Relaxed structures: TaPt4Zn3

One point defect at a time was put into TaPt4Zn3: Pt-on-Zn antisite (site 2 of 2); Pt vacancy (next to 4 Pt, 4 Ta and 4 Zn). The perfect cell has 32 atoms. Its lattice was held, and the atoms relaxed.

TaPt4Zn3 (P4/mmm), relaxed in PBEsol:
{"group": "P4/mmm", "cell": {"a": 2.831, "c": 14.431}, "sites": [["Pt", "2h", 0.5, 0.5, 0.134], ["Pt", "2h", 0.5, 0.5, 0.3791], ["Ta", "1a", 0, 0, 0], ["Zn", "1b", 0, 0, 0.5], ["Zn", "2g", 0, 0, 0.2597]]}

TaPt4Zn3 (P4/mmm), relaxed in r2SCAN+SOC:
{"group": "P4/mmm", "cell": {"a": 2.844, "c": 14.485}, "sites": [["Pt", "2h", 0.5, 0.5, 0.1341], ["Pt", "2h", 0.5, 0.5, 0.3789], ["Ta", "1a", 0, 0, 0], ["Zn", "1b", 0, 0, 0.5], ["Zn", "2g", 0, 0, 0.2598]]}

A neutral Pt-on-Zn antisite (site 2 of 2) in TaPt4Zn3 (P4/mmm), 32-atom cell, relaxed in r2SCAN:
{"group": "I4mm", "cell": {"a": 5.697, "c": 28.92}, "sites": [["Pt", "2a", 0, 0, 0.1303], ["Pt", "8c", 0.2471, 0.2471, 0.6921], ["Pt", "8c", 0.249, 0.249, 0.0649], ["Pt", "8c", 0.2495, 0.2495, 0.4318], ["Pt", "8c", 0.2497, 0.2497, 0.3112], ["Ta", "2a", 0, 0, 0.4991], ["Ta", "2a", 0, 0, 0.9977], ["Ta", "4b", 0, 0.5, 0.4993], ["Zn", "2a", 0, 0, 0.2507], ["Zn", "2a", 0, 0, 0.3699], ["Zn", "2a", 0, 0, 0.6297], ["Zn", "2a", 0, 0, 0.7518], ["Zn", "2a", 0, 0, 0.8699], ["Zn", "4b", 0, 0.5, 0.1303], ["Zn", "4b", 0, 0.5, 0.2511], ["Zn", "4b", 0, 0.5, 0.3699]]}

A neutral Pt-on-Zn antisite (site 2 of 2) in TaPt4Zn3 (P4/mmm), 32-atom cell, relaxed in PBEsol:
{"group": "I4mm", "cell": {"a": 5.663, "c": 28.862}, "sites": [["Pt", "2a", 0, 0, 0.1302], ["Pt", "8c", 0.2473, 0.2473, 0.692], ["Pt", "8c", 0.249, 0.249, 0.0648], ["Pt", "8c", 0.2495, 0.2495, 0.432], ["Pt", "8c", 0.2497, 0.2497, 0.3111], ["Ta", "2a", 0, 0, 0.4991], ["Ta", "2a", 0, 0, 0.9978], ["Ta", "4b", 0, 0.5, 0.4993], ["Zn", "2a", 0, 0, 0.2507], ["Zn", "2a", 0, 0, 0.37], ["Zn", "2a", 0, 0, 0.6296], ["Zn", "2a", 0, 0, 0.7517], ["Zn", "2a", 0, 0, 0.87], ["Zn", "4b", 0, 0.5, 0.1302], ["Zn", "4b", 0, 0.5, 0.2511], ["Zn", "4b", 0, 0.5, 0.37]]}

A neutral Pt-on-Zn antisite (site 2 of 2) in TaPt4Zn3 (P4/mmm), 32-atom cell, relaxed in r2SCAN+SOC:
{"group": "I4mm", "cell": {"a": 5.687, "c": 28.97}, "sites": [["Pt", "2a", 0, 0, 0.1303], ["Pt", "8c", 0.2471, 0.2471, 0.6919], ["Pt", "8c", 0.2488, 0.2488, 0.0649], ["Pt", "8c", 0.2494, 0.2494, 0.4319], ["Pt", "8c", 0.2497, 0.2497, 0.3112], ["Ta", "2a", 0, 0, 0.4992], ["Ta", "2a", 0, 0, 0.9976], ["Ta", "4b", 0, 0.5, 0.4993], ["Zn", "2a", 0, 0, 0.2507], ["Zn", "2a", 0, 0, 0.3699], ["Zn", "2a", 0, 0, 0.6295], ["Zn", "2a", 0, 0, 0.7518], ["Zn", "2a", 0, 0, 0.87], ["Zn", "4b", 0, 0.5, 0.1302], ["Zn", "4b", 0, 0.5, 0.2511], ["Zn", "4b", 0, 0.5, 0.37]]}

A neutral Pt vacancy (next to 4 Pt, 4 Ta and 4 Zn) in TaPt4Zn3 (P4/mmm), 32-atom cell, relaxed in r2SCAN:
{"group": "I4mm", "cell": {"a": 5.697, "c": 28.92}, "sites": [["Pt", "2a", 0, 0, 0.0607], ["Pt", "2a", 0, 0, 0.1837], ["Pt", "2a", 0, 0, 0.4387], ["Pt", "2a", 0, 0, 0.5597], ["Pt", "2a", 0, 0, 0.6843], ["Pt", "2a", 0, 0, 0.8189], ["Pt", "2a", 0, 0, 0.9379], ["Pt", "4b", 0, 0.5, 0.0605], ["Pt", "4b", 0, 0.5, 0.1841], ["Pt", "4b", 0, 0.5, 0.317], ["Pt", "4b", 0, 0.5, 0.4381], ["Ta", "8c", 0.249, 0.249, 0.2516], ["Zn", "8c", 0.2447, 0.2447, 0.3783], ["Zn", "8c", 0.2484, 0.2484, 0.9995], ["Zn", "8c", 0.2496, 0.2496, 0.6206]]}

A neutral Pt vacancy (next to 4 Pt, 4 Ta and 4 Zn) in TaPt4Zn3 (P4/mmm), 32-atom cell, relaxed in PBEsol:
{"group": "I4mm", "cell": {"a": 5.663, "c": 28.862}, "sites": [["Pt", "2a", 0, 0, 0.061], ["Pt", "2a", 0, 0, 0.1839], ["Pt", "2a", 0, 0, 0.4392], ["Pt", "2a", 0, 0, 0.5595], ["Pt", "2a", 0, 0, 0.6846], ["Pt", "2a", 0, 0, 0.8187], ["Pt", "2a", 0, 0, 0.9374], ["Pt", "4b", 0, 0.5, 0.0604], ["Pt", "4b", 0, 0.5, 0.1843], ["Pt", "4b", 0, 0.5, 0.3169], ["Pt", "4b", 0, 0.5, 0.438], ["Ta", "8c", 0.2491, 0.2491, 0.2516], ["Zn", "8c", 0.2436, 0.2436, 0.3781], ["Zn", "8c", 0.2476, 0.2476, 0.9994], ["Zn", "8c", 0.2493, 0.2493, 0.6207]]}

A neutral Pt vacancy (next to 4 Pt, 4 Ta and 4 Zn) in TaPt4Zn3 (P4/mmm), 32-atom cell, relaxed in r2SCAN+SOC:
{"group": "I4mm", "cell": {"a": 5.687, "c": 28.97}, "sites": [["Pt", "2a", 0, 0, 0.0609], ["Pt", "2a", 0, 0, 0.1838], ["Pt", "2a", 0, 0, 0.4387], ["Pt", "2a", 0, 0, 0.5597], ["Pt", "2a", 0, 0, 0.6844], ["Pt", "2a", 0, 0, 0.8188], ["Pt", "2a", 0, 0, 0.9377], ["Pt", "4b", 0, 0.5, 0.0605], ["Pt", "4b", 0, 0.5, 0.1842], ["Pt", "4b", 0, 0.5, 0.3169], ["Pt", "4b", 0, 0.5, 0.438], ["Ta", "8c", 0.249, 0.249, 0.2516], ["Zn", "8c", 0.2444, 0.2444, 0.3782], ["Zn", "8c", 0.2482, 0.2482, 0.9994], ["Zn", "8c", 0.2495, 0.2495, 0.6207]]}
